In4Ga2TeSe5 (Cm)

The starting structure is that of InSe (R3m), with 1/6 of the Se replaced by Te and 1/3 of the In replaced by Ga in one ordered arrangement.

Method
The geometry is from r2SCAN+D3(BJ) (VASP, 450 eV cutoff) under symmetry constraints. Single-point runs followed with the hybrid HSE06@PBE (GPAW). Values from PBE+D3(BJ) (GPAW) follow a separate relaxation.

Computing times, on virtual CPUs of a shared server
Method | k-points | One run
r2SCAN+D3(BJ) (VASP) | 6×6×6 | not given
r2SCAN+D3(BJ) (GPAW) | 6×6×6 | 19 min on 8 CPUs
PBE+D3(BJ) (GPAW) | 6×6×6 | 5.9 min on 8 CPUs
r2SCAN+rVV10 (VASP) | 6×6×6 | not given
HSE06@PBE (GPAW) | 3×3×3 | 10 min on 4 CPUs
One run is the wall time to compute the 12-atom cell from scratch, at fixed geometry with those k-points, plus any analysis of its bands, orbitals and charges, which differs between methods.

Spin-orbit coupling is left out of the properties listed below, though the crystal holds Te.

Structure
The crystal is monoclinic (Cm). Its primitive cell in POSCAR format:
In4Ga2TeSe5
1.0
0 -3.9796 0
-8.4921 1.9898 0.0148
-1.3635 1.9898 -10.2373
Ga Se In Te
2 5 4 1
Direct
0.8517 0.6655 0.0379
0.1864 0.6688 0.7041
0.1763 0.144 0.2086
0.8884 0.5157 0.2611
0.8395 0.1388 0.5402
0.5757 0.5334 0.6181
0.2417 0.5458 0.9376
0.9935 0.9755 0.0116
0.5149 0.6635 0.3662
0.6631 0.9926 0.3335
0.3223 0.9804 0.6642
0.5158 0.1569 0.8746

Properties
Property | Method and value
Band gap (eV) | r2SCAN+D3(BJ) gives 0.73, HSE06@PBE gives 0.89, PBE+D3(BJ) gives 0.23
Formation energy (eV/atom) | r2SCAN+D3(BJ) gives −0.597, PBE+D3(BJ) gives −0.450
Volume per atom (Å³) | r2SCAN+D3(BJ) gives 28.84, PBE+D3(BJ) gives 28.37
Harmonic-mean electron mass (m_e) | r2SCAN+D3(BJ) gives 0.121

In r2SCAN+D3(BJ) the gap is direct; the valence edge is mainly Se p; the conduction edge is mainly Ga s, Se s and In s.

Stability
At 0 K, the machine-learned potential PET-OMat-S+D3(BJ) finds no imaginary vibration in a supercell of 24 atoms.